Relaxed structures: GaSb

A uniaxial stress strained GaSb along [001]. Positive strain is tensile. The atoms and the rest of the lattice relaxed, so that the only stress is the imposed one.

GaSb (F-43m), -1.6% uniaxial strain along [001], relaxed in PBEsol (GPAW):
{"group": "I-4m2", "cell": {"a": 4.344, "c": 6.014}, "sites": [["Ga", "2a", 0, 0, 0], ["Sb", "2d", 0, 0.5, 0.75]]}

GaSb (F-43m), -0.8% uniaxial strain along [001], relaxed in PBEsol (GPAW):
{"group": "I-4m2", "cell": {"a": 4.333, "c": 6.063}, "sites": [["Ga", "2a", 0, 0, 0], ["Sb", "2d", 0, 0.5, 0.75]]}

GaSb (F-43m), +0.8% uniaxial strain along [001], relaxed in PBEsol (GPAW):
{"group": "I-4m2", "cell": {"a": 4.311, "c": 6.16}, "sites": [["Ga", "2a", 0, 0, 0], ["Sb", "2c", 0, 0.5, 0.25]]}

GaSb (F-43m), +1.6% uniaxial strain along [001], relaxed in PBEsol (GPAW):
{"group": "I-4m2", "cell": {"a": 4.302, "c": 6.209}, "sites": [["Ga", "2a", 0, 0, 0], ["Sb", "2c", 0, 0.5, 0.25]]}

GaSb (F-43m), +1.6% uniaxial strain along [001], other dimensions held, relaxed in PBEsol (GPAW):
{"group": "I-4m2", "cell": {"a": 4.321, "c": 6.209}, "sites": [["Ga", "2a", 0, 0, 0], ["Sb", "2c", 0, 0.5, 0.25]]}
